Relaxed structures: Mo

A uniaxial stress strained pure Mo along [001]. Positive strain is tensile. The atoms and the rest of the lattice relaxed, so that the only stress is the imposed one.

Mo (Im-3m), relaxed in r2SCAN (VASP):
{"group": "Im-3m", "cell": {"a": 3.153}, "sites": [["Mo", "2a", 0, 0, 0]]}

Mo (Im-3m), relaxed in AM05 (VASP):
{"group": "Im-3m", "cell": {"a": 3.125}, "sites": [["Mo", "2a", 0, 0, 0]]}

Mo (Im-3m), relaxed in SG4 (VASP):
{"group": "Im-3m", "cell": {"a": 3.131}, "sites": [["Mo", "2a", 0, 0, 0]]}

Mo (Im-3m), relaxed in r2SCAN+rVV10 (VASP):
{"group": "Im-3m", "cell": {"a": 3.148}, "sites": [["Mo", "2a", 0, 0, 0]]}

Mo (Im-3m), -2.4% uniaxial strain along [001], relaxed in r2SCAN (VASP):
{"group": "I4/mmm", "cell": {"a": 3.173, "c": 3.078}, "sites": [["Mo", "2a", 0, 0, 0]]}

Mo (Im-3m), -2.4% uniaxial strain along [001], relaxed in PBEsol (Quantum ESPRESSO):
{"group": "I4/mmm", "cell": {"a": 3.146, "c": 3.051}, "sites": [["Mo", "2a", 0, 0, 0]]}

Mo (Im-3m), -2.4% uniaxial strain along [001], relaxed in AM05 (VASP):
{"group": "I4/mmm", "cell": {"a": 3.145, "c": 3.05}, "sites": [["Mo", "2a", 0, 0, 0]]}

Mo (Im-3m), -2.4% uniaxial strain along [001], relaxed in SG4 (VASP):
{"group": "I4/mmm", "cell": {"a": 3.151, "c": 3.056}, "sites": [["Mo", "2a", 0, 0, 0]]}

Mo (Im-3m), -2.4% uniaxial strain along [001], relaxed in r2SCAN+rVV10 (VASP):
{"group": "I4/mmm", "cell": {"a": 3.167, "c": 3.072}, "sites": [["Mo", "2a", 0, 0, 0]]}

Mo (Im-3m), -1.2% uniaxial strain along [001], relaxed in r2SCAN (VASP):
{"group": "I4/mmm", "cell": {"a": 3.163, "c": 3.115}, "sites": [["Mo", "2a", 0, 0, 0]]}

Mo (Im-3m), -1.2% uniaxial strain along [001], relaxed in PBEsol (Quantum ESPRESSO):
{"group": "I4/mmm", "cell": {"a": 3.136, "c": 3.089}, "sites": [["Mo", "2a", 0, 0, 0]]}

Mo (Im-3m), -1.2% uniaxial strain along [001], relaxed in AM05 (VASP):
{"group": "I4/mmm", "cell": {"a": 3.135, "c": 3.088}, "sites": [["Mo", "2a", 0, 0, 0]]}

Mo (Im-3m), -1.2% uniaxial strain along [001], relaxed in SG4 (VASP):
{"group": "I4/mmm", "cell": {"a": 3.141, "c": 3.094}, "sites": [["Mo", "2a", 0, 0, 0]]}

Mo (Im-3m), -1.2% uniaxial strain along [001], relaxed in r2SCAN+rVV10 (VASP):
{"group": "I4/mmm", "cell": {"a": 3.157, "c": 3.11}, "sites": [["Mo", "2a", 0, 0, 0]]}

Mo (Im-3m), +1.2% uniaxial strain along [001], relaxed in r2SCAN (VASP):
{"group": "I4/mmm", "cell": {"a": 3.145, "c": 3.191}, "sites": [["Mo", "2a", 0, 0, 0]]}

Mo (Im-3m), +1.2% uniaxial strain along [001], relaxed in PBEsol (Quantum ESPRESSO):
{"group": "I4/mmm", "cell": {"a": 3.118, "c": 3.164}, "sites": [["Mo", "2a", 0, 0, 0]]}

Mo (Im-3m), +1.2% uniaxial strain along [001], relaxed in AM05 (VASP):
{"group": "I4/mmm", "cell": {"a": 3.117, "c": 3.163}, "sites": [["Mo", "2a", 0, 0, 0]]}

Mo (Im-3m), +1.2% uniaxial strain along [001], relaxed in SG4 (VASP):
{"group": "I4/mmm", "cell": {"a": 3.122, "c": 3.169}, "sites": [["Mo", "2a", 0, 0, 0]]}

Mo (Im-3m), +1.2% uniaxial strain along [001], relaxed in r2SCAN+rVV10 (VASP):
{"group": "I4/mmm", "cell": {"a": 3.139, "c": 3.186}, "sites": [["Mo", "2a", 0, 0, 0]]}

Mo (Im-3m), +2.4% uniaxial strain along [001], relaxed in r2SCAN (VASP):
{"group": "I4/mmm", "cell": {"a": 3.136, "c": 3.229}, "sites": [["Mo", "2a", 0, 0, 0]]}

Mo (Im-3m), +2.4% uniaxial strain along [001], relaxed in PBEsol (Quantum ESPRESSO):
{"group": "I4/mmm", "cell": {"a": 3.109, "c": 3.201}, "sites": [["Mo", "2a", 0, 0, 0]]}

Mo (Im-3m), +2.4% uniaxial strain along [001], relaxed in AM05 (VASP):
{"group": "I4/mmm", "cell": {"a": 3.108, "c": 3.2}, "sites": [["Mo", "2a", 0, 0, 0]]}

Mo (Im-3m), +2.4% uniaxial strain along [001], relaxed in SG4 (VASP):
{"group": "I4/mmm", "cell": {"a": 3.113, "c": 3.206}, "sites": [["Mo", "2a", 0, 0, 0]]}

Mo (Im-3m), +2.4% uniaxial strain along [001], relaxed in r2SCAN+rVV10 (VASP):
{"group": "I4/mmm", "cell": {"a": 3.131, "c": 3.223}, "sites": [["Mo", "2a", 0, 0, 0]]}

Mo (Im-3m), +2.4% uniaxial strain along [001], other dimensions held, relaxed in r2SCAN (VASP):
{"group": "I4/mmm", "cell": {"a": 3.153, "c": 3.229}, "sites": [["Mo", "2a", 0, 0, 0]]}

Mo (Im-3m), +2.4% uniaxial strain along [001], other dimensions held, relaxed in PBEsol (Quantum ESPRESSO):
{"group": "I4/mmm", "cell": {"a": 3.126, "c": 3.201}, "sites": [["Mo", "2a", 0, 0, 0]]}

Mo (Im-3m), +2.4% uniaxial strain along [001], other dimensions held, relaxed in AM05 (VASP):
{"group": "I4/mmm", "cell": {"a": 3.125, "c": 3.2}, "sites": [["Mo", "2a", 0, 0, 0]]}

Mo (Im-3m), +2.4% uniaxial strain along [001], other dimensions held, relaxed in SG4 (VASP):
{"group": "I4/mmm", "cell": {"a": 3.131, "c": 3.206}, "sites": [["Mo", "2a", 0, 0, 0]]}

Mo (Im-3m), +2.4% uniaxial strain along [001], other dimensions held, relaxed in r2SCAN+rVV10 (VASP):
{"group": "I4/mmm", "cell": {"a": 3.148, "c": 3.223}, "sites": [["Mo", "2a", 0, 0, 0]]}
